Computed properties of MgCd2Zn4O7 (Cm)

The starting structure is that of ZnO (Fm-3m), with 2/7 of the Zn replaced by Cd and 1/7 of the Zn replaced by Mg in one ordered arrangement.

Our DFT code relaxed the cell in r2SCAN, with our DFT code's soft PAW datasets, plane waves to 500 eV, Gaussian smearing of 0.1 eV. That geometry also served for the hybrid HSE06 (our DFT code). A copy was also relaxed with PBEsol (our DFT code).

Computing times, on virtual CPUs of a shared AMD EPYC server
Method | k-points | One run
r2SCAN (our DFT code) | 11×11×4 | 4.8 min on 1 CPU
r2SCAN (GPAW) | 11×11×4 | not given
PBEsol (our DFT code) | 11×11×4 | 3.1 min on 1 CPU
r2SCAN+D3(BJ)-ATM (our DFT code) | 11×11×4 | 91 s on 2 CPUs
HISS (our DFT code) | 6×6×2 | 91 s on 2 CPUs
HSE06 (our DFT code) | 10×10×4 | 85 s on 12 CPUs
One run is the wall time to compute the 14-atom cell from scratch, at fixed geometry with those k-points, plus any analysis of its bands, orbitals and charges, which differs between methods.

Monoclinic, Cm (No. 8), with a = 10.324 Å, b = 3.083 Å, c = 9.423 Å, β = 96.0°
O 2a (0.0745, 0, 0.787), 2a (0.4856, 0, 0.491), 2a (0.9297, 0, 0.224), 2a (0.3404, 0, 0.925), 2a (0.8002, 0, 0.654), 2a (0.2143, 0, 0.348), 2a (0.6558, 0, 0.079)
Mg 2a (0.7154, 0, 0.859)
Zn 2a (0.4287, 0, 0.712), 2a (0.8584, 0, 0.423), 2a (0.2845, 0, 0.146), 2a (0.5715, 0, 0.283)
Cd 2a (0.9965, 0, 0.001), 2a (0.1445, 0, 0.568)

Band gap (eV): r2SCAN gives 1.27, HSE06 gives 2.23, PBEsol gives 0.62
Formation energy (eV/atom): r2SCAN gives −1.604, PBEsol gives −1.430
Volume per atom (Å³): r2SCAN gives 10.65, PBEsol gives 10.61
Harmonic-mean electron mass (m_e): r2SCAN gives 0.208, HSE06 gives 0.222, PBEsol gives 0.173

In r2SCAN the gap is indirect; the valence edge is mainly O p; the conduction edge is mainly O s and Zn s. The hybrid HISS in our DFT code disagrees on the band gap, giving 3.23 eV. The machine-learned potential SevenNet-l3i5 has no result, as it relaxes the parent to another structure.